MgZrNi2In (Cmmm)

The starting structure is that of Sc2Ni2In (P4/mbm), with Sc replaced by equal parts of Mg and Zr in one ordered arrangement.

Method
The geometry is from PBEsol (420 eV cutoff) under symmetry constraints. Values from the machine-learned potential PET-OMat-S follow a separate relaxation.

Computing times, on virtual CPUs of a shared Intel Xeon (Granite Rapids) server
Method | k-points | One run
PBEsol | 5×5×10 | 1.8 min on 1 CPU
r2SCAN | 5×5×10 | 2.3 min on 1 CPU
PET-OMat-S | n/a | under 1 s on 1 CPU
One run is the wall time to compute the 10-atom cell from scratch, at fixed geometry with those k-points, plus any analysis of its bands, orbitals and charges, which differs between methods.

The density of states is a broadened average over interpolated bands, and can be 20% or more from the value at the Fermi level itself. The properties listed below are for a state with no moment on Ni.

Properties
Method | Formation energy (eV/atom) | Volume per atom (Å³) | Bulk modulus (GPa) | Density of states within 0.4 eV of E_F (states/eV per atom)
PBEsol | −0.318 | 16.45 | n/a | 0.60
PET-OMat-S | −0.312 | 16.99 | 99 | n/a

It has no band gap in PBEsol, and the states at the Fermi level are mainly Ni d and Zr d.

Stability
At 0 K, PET-OMat-S finds it unstable, with imaginary vibration in a supercell of 40 atoms (down to 41i cm⁻¹).

Structure
data_MgZrNi2In
_symmetry_space_group_name_H-M 'Cmmm'
_symmetry_Int_Tables_number 65
_cell_length_a 9.636
_cell_length_b 10.071
_cell_length_c 3.39
_cell_angle_alpha 90
_cell_angle_beta 90
_cell_angle_gamma 90
loop_
_atom_site_label
_atom_site_fract_x
_atom_site_fract_y
_atom_site_fract_z
Mg1 0 0.3304 0.5
Ni1 0 0.1223 0
Ni2 0.3751 0 0
Zr1 0.1714 0 0.5
In1 0.25 0.25 0